Relaxed structures: Sb

The outermost plane of Sb on both faces of a (11-20) film of Sb was replaced by As, Sn or Bi. The film has 10 atoms in its cell. They relaxed, at the in-plane lattice that an earlier step gave it.

A (11-20) film of Sb, about 11 Å thick, relaxed in PBEsol (VASP):
10
Lattice="6.2033 0.0003 0 -0.1746 4.4442 0 0 0 21.6491" pbc="T T F"
Sb 1.384 0.046 6.638
Sb 4.645 4.398 6.638
Sb 4.487 2.191 8.599
Sb 1.542 2.254 8.599
Sb 1.385 0.048 10.825
Sb 4.644 4.397 10.825
Sb 4.487 2.191 13.05
Sb 1.542 2.254 13.05
Sb 1.384 0.046 15.011
Sb 4.645 4.398 15.011

A (11-20) film of Sb, about 11 Å thick, with As for the outermost Sb, relaxed in PBEsol (VASP):
10
Lattice="6.2033 0.0003 0 -0.1746 4.4442 0 0 0 21.3733" pbc="T T F"
As 1.171 0.04 6.74
As 4.858 4.405 6.74
Sb 1.541 2.247 8.437
Sb 4.488 2.197 8.437
Sb 1.384 0.065 10.687
Sb 4.645 4.379 10.687
Sb 1.541 2.247 12.936
Sb 4.488 2.197 12.936
As 1.171 0.04 14.633
As 4.858 4.405 14.633

A (11-20) film of Sb, about 11 Å thick, with Sn for the outermost Sb, relaxed in PBEsol (VASP):
10
Lattice="6.2033 0.0003 0 -0.1746 4.4442 0 0 0 21.3733" pbc="T T F"
Sn 4.671 0.185 6.415
Sn 1.358 4.26 6.415
Sb 1.536 1.959 8.434
Sb 4.493 2.486 8.434
Sb 1.452 0.009 10.687
Sb 4.577 4.436 10.687
Sb 1.536 1.959 12.94
Sb 4.493 2.486 12.94
Sn 4.671 0.185 14.958
Sn 1.358 4.26 14.958

A (11-20) film of Sb, about 11 Å thick, with Bi for the outermost Sb, relaxed in PBEsol (VASP):
10
Lattice="6.2033 0.0003 0 -0.1746 4.4442 0 0 0 21.3733" pbc="T T F"
Bi 1.466 0.048 6.421
Bi 4.562 4.397 6.421
Sb 4.485 2.192 8.49
Sb 1.544 2.252 8.49
Sb 1.404 0.041 10.687
Sb 4.624 4.403 10.687
Sb 4.485 2.192 12.883
Sb 1.544 2.252 12.883
Bi 1.466 0.048 14.952
Bi 4.562 4.397 14.952
